Relaxed structures: Ir4InSe8

One point defect at a time was put into Ir4InSe8: In-on-Se antisite (3-fold site); In interstitial. The perfect cell has 26 atoms. Its lattice was held, and the atoms relaxed.

A neutral In-on-Se antisite (3-fold site) in Ir4InSe8 (I-4m2), 26-atom cell, relaxed in r2SCAN:
26
Lattice="0 -5.3165 -5.3165 0 -5.3165 5.3165 -10.6329 0 0" pbc="T T T"
Ir -4.08 -4.121 -4.042
Se -6.821 -6.79 -1.541
Se -3.849 -3.845 -1.471
Ir -9.348 -6.553 -1.357
Ir -1.33 -3.999 -1.317
Se -1.214 -6.454 -1.214
Se -9.491 -4.084 -1.232
Ir -4.08 -1.275 -1.196
In -5.335 -5.373 0.057
Se -6.522 -9.431 1.136
Se -9.547 -6.426 1.11
Se -1.214 -4.103 1.138
Ir -9.348 -3.959 1.237
Ir -6.499 -1.241 1.241
Ir -1.391 -6.602 1.285
Se -1.538 -9.138 1.49
Se -6.821 -3.775 1.473
Se -9.026 -1.474 1.474
Se -3.842 -6.94 1.624
In -3.655 -1.608 1.608
Se -9.135 -3.747 3.747
Se -1.538 -6.807 3.822
Ir -6.636 -3.99 3.99
Se -6.522 -6.453 4.115
Se -4.179 -4.136 4.136
In -10.586 -5.27 5.27

A neutral In-on-Se antisite (3-fold site) in Ir4InSe8 (I-4m2), 26-atom cell, relaxed in PBEsol:
26
Lattice="0 -5.2926 -5.2926 0 -5.2926 5.2926 -10.5853 0 0" pbc="T T T"
Ir -4.063 -4.117 -4.011
Se -6.795 -6.768 -1.55
Se -3.82 -3.821 -1.471
Ir -9.301 -6.519 -1.36
Ir -1.328 -3.979 -1.314
Se -1.206 -6.422 -1.206
Se -9.452 -4.062 -1.231
Ir -4.063 -1.282 -1.176
In -5.304 -5.355 0.063
Se -6.494 -9.39 1.127
Se -9.519 -6.386 1.093
Se -1.206 -4.086 1.129
Ir -9.301 -3.932 1.227
Ir -6.438 -1.24 1.24
Ir -1.397 -6.573 1.281
Se -1.55 -9.087 1.496
Se -6.795 -3.743 1.475
Se -8.965 -1.472 1.472
Se -3.823 -6.927 1.634
In -3.634 -1.602 1.602
Se -9.086 -3.713 3.713
Se -1.55 -6.788 3.794
Ir -6.61 -3.969 3.969
Se -6.494 -6.419 4.098
Se -4.165 -4.124 4.124
In -10.542 -5.247 5.247

A neutral In interstitial in Ir4InSe8 (I-4m2), 26-atom cell, relaxed in r2SCAN:
{"group": "P-4m2", "cell": {"a": 7.519, "c": 10.633}, "sites": [["In", "1d", 0, 0, 0.5], ["In", "2g", 0, 0.5, 0.2445], ["Ir", "4j", 0, 0.2565, 0.8749], ["Ir", "4k", 0.2491, 0.5, 0.6284], ["Se", "4j", 0, 0.2138, 0.1071], ["Se", "4j", 0, 0.2896, 0.6466], ["Se", "4k", 0.2238, 0.5, 0.8637], ["Se", "4k", 0.2842, 0.5, 0.3918]]}

A neutral In interstitial in Ir4InSe8 (I-4m2), 26-atom cell, relaxed in PBEsol:
{"group": "P-4m2", "cell": {"a": 7.485, "c": 10.585}, "sites": [["In", "1d", 0, 0, 0.5], ["In", "2g", 0, 0.5, 0.245], ["Ir", "4j", 0, 0.2562, 0.8751], ["Ir", "4k", 0.2493, 0.5, 0.6283], ["Se", "4j", 0, 0.2116, 0.1064], ["Se", "4j", 0, 0.2909, 0.6473], ["Se", "4k", 0.2232, 0.5, 0.8635], ["Se", "4k", 0.286, 0.5, 0.3932]]}
